Relaxed structures: Cr3Ir

The amount of Au in Cr3Ir was varied, by putting it in place of one Ir atom in cells of 32 and 16 atoms. In each cell the atoms and the lattice relaxed.

Au substituting for Ir in Cr3Ir (Pm-3n), 12.5% Au, relaxed in PBE (our DFT code) (doubtful):
{"group": "Im-3", "cell": {"a": 9.31}, "sites": [["Au", "2a", 0, 0, 0], ["Cr", "24g", 0, 0.1281, 0.2547], ["Cr", "24g", 0, 0.3734, 0.2493], ["Ir", "6b", 0, 0, 0.5], ["Ir", "8c", 0.25, 0.25, 0.25]]}

Au substituting for Ir in Cr3Ir (Pm-3n), 25% Au, relaxed in PBE (our DFT code) (doubtful):
{"group": "Fm-3", "cell": {"a": 9.341}, "sites": [["Au", "4b", 0, 0, 0.5], ["Cr", "48h", 0, 0.2453, 0.1309], ["Ir", "4a", 0, 0, 0], ["Ir", "8c", 0.25, 0.25, 0.25]]}

Au substituting for Ir in Cr3Ir (Pm-3n), 25% Au, relaxed in MS2 (VASP) (doubtful):
{"group": "Fm-3", "cell": {"a": 9.204}, "sites": [["Au", "4b", 0, 0, 0.5], ["Cr", "48h", 0, 0.2462, 0.1307], ["Ir", "4a", 0, 0, 0], ["Ir", "8c", 0.25, 0.25, 0.25]]}
